Computed properties of YNbAl4 (F-43m)

This crystal was derived from ScHfAl4 (F-43m) by replacing Hf by Nb, then replacing Sc by Y.

How was it computed?
We optimised the atoms and lattice with plane-wave r2SCAN in our DFT code, keeping the symmetry. For comparison we relaxed it with the hybrid HSE06 (our DFT code), PBEsol (our DFT code) and the machine-learned potential MACE-MPA-0.

Computing times, on virtual CPUs of a shared AMD EPYC server
Method | k-points | One run
r2SCAN (our DFT code) | 9×9×9 | 21 s on 1 CPU
r2SCAN (VASP) | 9×9×9 | not given
PBEsol (our DFT code) | 9×9×9 | 14 s on 1 CPU
rSCAN (GPAW) | 9×9×9 | not given
r2SCAN-L (VASP) | 9×9×9 | not given
HSE06 (our DFT code) | 9×9×9 | 40 s on 6 CPUs
r2SCANh (VASP) | 3×3×3 | not given
MACE-MPA-0 | n/a | under 1 s on 1 CPU
PBEsol+DMFT (w2dynamics) | 14×14×14 | not given
One run is the wall time to compute the 6-atom cell from scratch, at fixed geometry with those k-points, plus any analysis of its bands, orbitals and charges, which differs between methods. Semilocal runs correct the energies, forces and stresses of r2SCANh (VASP) for a coarse k-mesh, and a single run's time leaves them out. DMFT's k-points and times are for primitive cells, which can have fewer atoms, and one run covers its bands and all the iterations of its loop.

Where are the atoms?
data_YNbAl4
_symmetry_space_group_name_H-M 'F-43m'
_symmetry_Int_Tables_number 216
_cell_length_a 7.537
_cell_length_b 7.537
_cell_length_c 7.537
_cell_angle_alpha 90
_cell_angle_beta 90
_cell_angle_gamma 90
loop_
_atom_site_label
_atom_site_fract_x
_atom_site_fract_y
_atom_site_fract_z
Al1 0.1244 0.1244 0.6244
Y1 0 0 0
Nb1 0.25 0.25 0.25

What is known of its stability?
At 0 K, r2SCAN finds no imaginary vibration at the zone centre.

What does the calculation predict?
Formation energy (eV/atom): r2SCAN gives −0.443, HSE06 gives −0.450, PBEsol gives −0.386, MACE-MPA-0 gives −0.383
Volume per atom (Å³): r2SCAN gives 17.84, HSE06 gives 17.77, PBEsol gives 17.57, MACE-MPA-0 gives 17.82
Bulk modulus (GPa): HSE06 gives 113, PBEsol gives 112, MACE-MPA-0 gives 125
Shear modulus (GPa): HSE06 gives 84, PBEsol gives 81, MACE-MPA-0 gives 79
Debye temperature from elasticity (K): HSE06 gives 543, PBEsol gives 532, MACE-MPA-0 gives 528
Highest TO phonon at Γ (cm⁻¹): r2SCAN gives 474, HSE06 gives 471, PBEsol gives 475, MACE-MPA-0 gives 427

It has no band gap in r2SCAN. It has none in HSE06 either. Dynamical mean-field theory (PBEsol+DMFT in w2dynamics; U = 3 eV and J = 0.48 eV on Nb d) describes the paramagnet at 600 K. Such results depend on U and J. The paramagnet is a semimetal, or has a gap too narrow to survive at this temperature. It has no large unscreened d moment.